Relaxed structures: Cd2SnO4

In Cd2SnO4, one O atom in 16 (5-fold site) was replaced by C or Si. All runs used one cell of 28 atoms, in which the atoms and the lattice relaxed.

C substituting for O (5-fold site) in Cd2SnO4 (Pbam), 1 in 16, spin-polarized, relaxed in r2SCAN:
28
Lattice="0 0 6.4175 5.5874 -0.0236 3.2088 -0.0421 10.0426 0" pbc="T T T"
O 2.028 3.089 1.604
C 0.676 8.091 1.604
O 1.285 0.441 3.237
Cd 3.111 1.763 3.202
Cd 0.333 3.228 3.219
O 4.11 4.612 3.205
O 1.483 5.37 3.224
Cd 5.25 6.702 3.198
Cd 2.447 8.26 3.214
O 4.175 9.678 3.173
Sn 5.55 0.029 4.813
O 4.821 1.923 4.813
O 2.057 3.078 4.813
Sn 2.798 4.986 4.813
O 3.51 6.932 4.813
O 0.717 8.134 4.813
O 1.285 0.441 6.389
Cd 3.111 1.763 6.425
Cd 0.333 3.228 6.407
O 4.11 4.612 6.422
O 1.483 5.37 6.403
Cd 5.25 6.702 6.428
Cd 2.447 8.26 6.412
O 4.175 9.678 6.453
Sn 5.567 -0.003 8.022
O 4.823 1.931 8.022
Sn 2.777 4.994 8.022
O 3.55 6.906 8.022

C substituting for O (5-fold site) in Cd2SnO4 (Pbam), 1 in 16, spin-polarized, relaxed in PBEsol:
28
Lattice="0 0 6.4147 5.5722 -0.0278 3.2074 -0.0497 10.0135 0" pbc="T T T"
O 2.029 3.062 1.604
C 0.689 8.048 1.604
O 1.292 0.42 3.234
Cd 3.102 1.751 3.202
Cd 0.331 3.222 3.214
O 4.114 4.615 3.209
O 1.463 5.341 3.218
Cd 5.234 6.699 3.215
Cd 2.415 8.235 3.19
O 4.136 9.653 3.17
Sn 5.526 0.003 4.811
O 4.811 1.917 4.811
O 2.053 3.053 4.811
Sn 2.785 4.974 4.811
O 3.478 6.94 4.811
O 0.701 8.096 4.811
O 1.292 0.42 6.388
Cd 3.102 1.751 6.42
Cd 0.331 3.222 6.408
O 4.114 4.615 6.413
O 1.463 5.341 6.404
Cd 5.234 6.699 6.407
Cd 2.415 8.235 6.432
O 4.136 9.653 6.452
Sn 5.548 -0.008 8.018
O 4.813 1.935 8.018
Sn 2.775 4.976 8.018
O 3.556 6.89 8.018

C substituting for O (5-fold site) in Cd2SnO4 (Pbam), 1 in 16, spin-polarized, relaxed in r2SCAN+D3(BJ):
28
Lattice="0 0 6.3983 5.5748 -0.0203 3.1991 -0.0364 9.9883 0" pbc="T T T"
O 2.027 3.068 1.6
C 0.678 8.037 1.6
O 1.289 0.436 3.228
Cd 3.11 1.756 3.192
Cd 0.338 3.213 3.21
O 4.103 4.589 3.194
O 1.479 5.342 3.215
Cd 5.236 6.671 3.189
Cd 2.441 8.221 3.204
O 4.173 9.626 3.165
Sn 5.542 0.03 4.799
O 4.815 1.921 4.799
O 2.056 3.057 4.799
Sn 2.793 4.962 4.799
O 3.5 6.904 4.799
O 0.716 8.083 4.799
O 1.289 0.436 6.369
Cd 3.11 1.756 6.405
Cd 0.338 3.213 6.388
O 4.103 4.589 6.403
O 1.479 5.342 6.383
Cd 5.236 6.671 6.408
Cd 2.441 8.221 6.393
O 4.173 9.626 6.432
Sn 5.556 -0.001 7.998
O 4.815 1.927 7.998
Sn 2.771 4.97 7.998
O 3.54 6.879 7.998

C substituting for O (5-fold site) in Cd2SnO4 (Pbam), 1 in 16, spin-polarized, relaxed in HSE06:
28
Lattice="0 0 6.407 5.5705 -0.0261 3.2035 -0.0463 10.083 0" pbc="T T T"
O 2.013 3.115 1.602
C 0.661 8.142 1.602
O 1.273 0.45 3.229
Cd 3.092 1.768 3.195
Cd 0.324 3.239 3.215
O 4.092 4.627 3.198
O 1.482 5.392 3.218
Cd 5.24 6.714 3.188
Cd 2.454 8.287 3.218
O 4.162 9.716 3.169
Sn 5.533 0.039 4.805
O 4.795 1.922 4.805
O 2.043 3.104 4.805
Sn 2.788 5.004 4.805
O 3.505 6.94 4.805
O 0.724 8.184 4.805
O 1.273 0.45 6.381
Cd 3.092 1.768 6.415
Cd 0.324 3.239 6.395
O 4.092 4.627 6.412
O 1.482 5.392 6.392
Cd 5.24 6.714 6.423
Cd 2.454 8.287 6.393
O 4.162 9.716 6.441
Sn 5.552 -0.004 8.009
O 4.8 1.924 8.009
Sn 2.766 5.013 8.009
O 3.538 6.92 8.009

Si substituting for O (5-fold site) in Cd2SnO4 (Pbam), 1 in 16, spin-polarized, relaxed in r2SCAN:
28
Lattice="0 0 6.4554 5.6193 -0.1269 3.2277 -0.2295 10.4755 0" pbc="T T T"
O 1.906 3.225 1.614
Si 0.632 8.514 1.614
Cd 5.277 6.676 3.14
Cd 3.002 1.807 3.198
O 4.083 4.663 3.222
O 3.914 10.096 3.175
O 1.045 0.805 3.257
Cd 0.244 3.288 3.259
O 1.487 5.526 3.253
Cd 2.558 8.386 3.309
Sn 5.439 0.161 4.842
O 4.619 1.996 4.842
O 1.956 3.205 4.842
Sn 2.78 5.05 4.842
O 3.521 7.015 4.842
O 0.679 8.676 4.842
O 1.045 0.805 6.426
Cd 0.244 3.288 6.424
O 1.487 5.526 6.43
Cd 2.558 8.386 6.375
Cd 3.002 1.807 6.485
O 4.083 4.663 6.461
Cd 5.277 6.676 6.543
O 3.914 10.096 6.508
Sn 5.529 -0.008 8.069
O 4.654 1.932 8.069
Sn 2.743 5.068 8.069
O 3.627 6.949 8.069

Si substituting for O (5-fold site) in Cd2SnO4 (Pbam), 1 in 16, spin-polarized, relaxed in PBEsol (doubtful):
28
Lattice="0 0 6.407 5.634 -0.0802 3.2035 -0.1429 10.4732 0" pbc="T T T"
O 1.954 3.215 1.602
Si 0.716 8.47 1.602
O 1.126 0.766 3.223
Cd 3.05 1.842 3.174
Cd 0.271 3.304 3.228
O 4.104 4.69 3.212
O 1.465 5.514 3.207
Cd 5.278 6.701 3.172
O 4.05 10.153 3.161
Cd 2.653 8.484 3.258
Sn 5.497 0.214 4.805
O 4.679 2.059 4.805
O 1.976 3.207 4.805
Sn 2.769 5.084 4.805
O 3.481 7.054 4.805
O 0.791 8.667 4.805
O 1.126 0.766 6.388
Cd 3.05 1.842 6.436
Cd 0.271 3.304 6.383
O 4.104 4.69 6.399
O 1.465 5.514 6.404
Cd 5.278 6.701 6.438
Cd 2.653 8.484 6.353
O 4.05 10.153 6.449
Sn 5.592 0.037 8.009
O 4.726 1.982 8.009
Sn 2.776 5.086 8.009
O 3.703 6.967 8.009

Si substituting for O (5-fold site) in Cd2SnO4 (Pbam), 1 in 16, spin-polarized, relaxed in r2SCAN+D3(BJ):
28
Lattice="0 0 6.4352 5.6062 -0.1251 3.2176 -0.227 10.4108 0" pbc="T T T"
O 1.907 3.196 1.609
Si 0.629 8.457 1.609
Cd 5.263 6.645 3.125
O 1.053 0.782 3.248
Cd 3.001 1.795 3.188
Cd 0.249 3.274 3.25
O 4.075 4.637 3.21
O 1.478 5.489 3.245
O 3.902 10.04 3.165
Cd 2.544 8.34 3.297
Sn 5.427 0.16 4.826
O 4.619 1.996 4.826
O 1.959 3.175 4.826
Sn 2.778 5.02 4.826
O 3.513 6.98 4.826
O 0.663 8.601 4.826
O 1.053 0.782 6.405
Cd 0.249 3.274 6.403
O 4.075 4.637 6.443
O 1.478 5.489 6.408
Cd 2.544 8.34 6.355
Cd 3.001 1.795 6.465
Cd 5.263 6.645 6.528
O 3.902 10.04 6.487
Sn 5.517 -0.012 8.044
O 4.655 1.927 8.044
Sn 2.735 5.039 8.044
O 3.608 6.919 8.044
